Relaxed structures: Ta2Nb3N5

The amount of O in Ta2Nb3N5 was varied, by putting it in place of one N atom (site 3 of 3) in cells of 30 and 10 atoms. In each cell the atoms and the lattice relaxed.

O substituting for N (site 3 of 3) in Ta2Nb3N5 (P-6m2), 6.67% O, relaxed in PBE:
{"group": "P-62m", "cell": {"a": 5.121, "c": 14.472}, "sites": [["N", "2d", "1/3", "2/3", 0.5], ["N", "2e", 0, 0, 0.1009], ["N", "2e", 0, 0, 0.2992], ["N", "4h", "1/3", "2/3", 0.1009], ["N", "4h", "1/3", "2/3", 0.2994], ["Nb", "3f", 0, 0.3334, 0], ["Nb", "6i", 0, 0.3367, 0.3989], ["O", "1b", 0, 0, 0.5], ["Ta", "6i", 0, 0.3331, 0.1996]]}

O substituting for N (site 3 of 3) in Ta2Nb3N5 (P-6m2), 6.67% O, relaxed in r2SCAN:
{"group": "P-62m", "cell": {"a": 5.101, "c": 14.428}, "sites": [["N", "2d", "1/3", "2/3", 0.5], ["N", "2e", 0, 0, 0.1011], ["N", "2e", 0, 0, 0.2989], ["N", "4h", "1/3", "2/3", 0.1011], ["N", "4h", "1/3", "2/3", 0.2992], ["Nb", "3f", 0, 0.3334, 0], ["Nb", "6i", 0, 0.3366, 0.3988], ["O", "1b", 0, 0, 0.5], ["Ta", "6i", 0, 0.3331, 0.1996]]}

O substituting for N (site 3 of 3) in Ta2Nb3N5 (P-6m2), 20% O, relaxed in PBE:
10
Lattice="1.475 -2.5548 0 1.475 2.5548 0 0 0 14.6428" pbc="T T T"
Nb 1.475 -0.852 0
N 1.475 0.852 1.463
Ta 1.475 -0.852 2.893
N 1.475 0.852 4.333
Nb 1.475 -0.852 5.773
O 1.475 0.852 7.321
Nb 1.475 -0.852 8.869
N 1.475 0.852 10.31
Ta 1.475 -0.852 11.75
N 1.475 0.852 13.18

O substituting for N (site 3 of 3) in Ta2Nb3N5 (P-6m2), 20% O, relaxed in r2SCAN:
10
Lattice="1.4692 -2.5448 0 1.4692 2.5448 0 0 0 14.5832" pbc="T T T"
Nb 1.469 -0.848 0
N 1.469 0.848 1.461
Ta 1.469 -0.848 2.883
N 1.469 0.848 4.316
Nb 1.469 -0.848 5.755
O 1.469 0.848 7.292
Nb 1.469 -0.848 8.828
N 1.469 0.848 10.267
Ta 1.469 -0.848 11.7
N 1.469 0.848 13.122
